Computed properties of Bi2SbAsSe2Te4 (Pm)

This crystal was derived from Sb2SeTe2 (R-3m) by replacing 50% of the Sb by Bi in an ordered pattern, then replacing 50% of the Sb by As in an ordered pattern.

Our DFT code relaxed the cell in r2SCAN+D3(BJ), with our DFT code's soft PAW datasets, plane waves to 500 eV, Gaussian smearing of 0.02 eV. A copy was also relaxed with the hybrid HSE06+D3(BJ) (our DFT code) and rVV10 (our DFT code).

Computing times, on virtual CPUs of a shared AMD EPYC server
Method | k-points | One run
r2SCAN+D3(BJ) (our DFT code) | 6×4×3 | 2.2 min on 1 CPU
r2SCAN+D3(BJ) (VASP) | 6×4×3 | not given
rVV10 (our DFT code) | 6×4×3 | 2 min on 1 CPU
r2SCAN+rVV10 (VASP) | 6×4×3 | not given
TASK (VASP) | 6×4×3 | not given
r2SCAN0 (our DFT code) | 3×2×2 | 3.8 min on 2 CPUs
HSE06+D3(BJ) (our DFT code) | 4×2×2 | 2.3 min on 1 CPU
One run is the wall time to compute the 10-atom cell from scratch, at fixed geometry with those k-points, plus any analysis of its bands, orbitals and charges, which differs between methods. Semilocal runs correct the energies, forces and stresses of HSE06+D3(BJ) (our DFT code) for a coarse k-mesh, and a single run's time leaves them out.

Spin-orbit coupling is left out of the properties listed below, though the crystal holds Bi, Sb and Te. HSE06+D3(BJ) (our DFT code): In tests on layered crystals, this functional made a layer's own lattice about 1% too small, and put the layers about 3% too close. The HSE06+D3(BJ) k-mesh is coarse, which can put its gap about 0.05 eV off.

The crystal is monoclinic (Pm). Its primitive cell in POSCAR format:
Bi2SbAsSe2Te4
1.0
4.1856 0 0
0 7.2968 0.0052
0 2.4348 10.1428
Se Bi As Sb Te
2 2 1 1 4
Direct
0 0.9962 0.9916
0.5 0.4997 0.0005
0 0.3886 0.8276
0 0.609 0.181
0.5 0.9077 0.8119
0.5 0.1068 0.1706
0.5 0.7238 0.3565
0 0.207 0.3439
0.5 0.2604 0.6522
0 0.8008 0.6643

At 0 K, r2SCAN+D3(BJ) finds no imaginary vibration at the zone centre.

Property | Method and value
Band gap (eV) | r2SCAN+D3(BJ) gives 0.45, HSE06+D3(BJ) gives 0.39, rVV10 gives 0.20
Formation energy (eV/atom) | r2SCAN+D3(BJ) gives −0.217, HSE06+D3(BJ) gives −0.211, rVV10 gives −0.194
Volume per atom (Å³) | r2SCAN+D3(BJ) gives 30.97, HSE06+D3(BJ) gives 28.65, rVV10 gives 32.15
Bulk modulus (GPa) | rVV10 gives 34

In r2SCAN+D3(BJ) the gap is nearly direct in this ordered cell; the valence edge is mainly Te p and Se p. r2SCAN0 typically makes a semiconductor's gap 0.7 eV too wide. The hybrid r2SCAN0 in our DFT code disagrees on the band gap, giving 1.33 eV. TASK in the program VASP disagrees on the band gap, giving 0.80 eV.